Relaxed structures: ZnGeN2

In ZnGeN2, one N atom in 14 (next to 3 Ge and 1 Zn) was replaced by C, O or S. All runs used one cell of 28 atoms, in which the atoms and the lattice relaxed.

C substituting for N (next to 3 Ge and 1 Zn) in ZnGeN2 (R3m), 1 in 14, relaxed in PBE (GPAW):
{"group": "R3", "cell": {"a": 8.498, "c": 16.047}, "sites": [["C", "3a", 0, 0, 0.9111], ["Ge", "3a", 0, 0, 0.2921], ["Ge", "9b", 0.0473, 0.2347, 0.9581], ["Ge", "9b", 0.1431, 0.7142, 0.2915], ["N", "3a", 0, 0, 0.4058], ["N", "9b", 0.0461, 0.236, 0.5809], ["N", "9b", 0.0486, 0.2415, 0.0727], ["N", "9b", 0.1419, 0.713, 0.4047], ["N", "9b", 0.1439, 0.7125, 0.914], ["Zn", "3a", 0, 0, 0.7844], ["Zn", "9b", 0.0499, 0.2392, 0.4489], ["Zn", "9b", 0.1442, 0.7145, 0.7814]]}

O substituting for N (next to 3 Ge and 1 Zn) in ZnGeN2 (R3m), 1 in 14, relaxed in PBE (GPAW):
{"group": "R3", "cell": {"a": 8.623, "c": 15.917}, "sites": [["Ge", "3a", 0, 0, 0.2923], ["Ge", "9b", 0.0498, 0.248, 0.9597], ["Ge", "9b", 0.1409, 0.7119, 0.2922], ["N", "3a", 0, 0, 0.4062], ["N", "9b", 0.0452, 0.2365, 0.5805], ["N", "9b", 0.0475, 0.2371, 0.0728], ["N", "9b", 0.1423, 0.7145, 0.4063], ["N", "9b", 0.1427, 0.7135, 0.9139], ["O", "3a", 0, 0, 0.916], ["Zn", "3a", 0, 0, 0.775], ["Zn", "9b", 0.0476, 0.2375, 0.4475], ["Zn", "9b", 0.1427, 0.7145, 0.7807]]}

S substituting for N (next to 3 Ge and 1 Zn) in ZnGeN2 (R3m), 1 in 14, relaxed in PBE (GPAW):
{"group": "R3", "cell": {"a": 8.74, "c": 16.109}, "sites": [["Ge", "3a", 0, 0, 0.7065], ["Ge", "9b", 0.0435, 0.8036, 0.3764], ["Ge", "9b", 0.1159, 0.3959, 0.7016], ["N", "3a", 0, 0, 0.5931], ["N", "9b", 0.0465, 0.8049, 0.2632], ["N", "9b", 0.049, 0.8168, 0.7521], ["N", "9b", 0.1404, 0.4252, 0.5903], ["N", "9b", 0.1422, 0.4338, 0.0851], ["S", "3a", 0, 0, 0.094], ["Zn", "3a", 0, 0, 0.2387], ["Zn", "9b", 0.0484, 0.8106, 0.8864], ["Zn", "9b", 0.1479, 0.429, 0.2174]]}
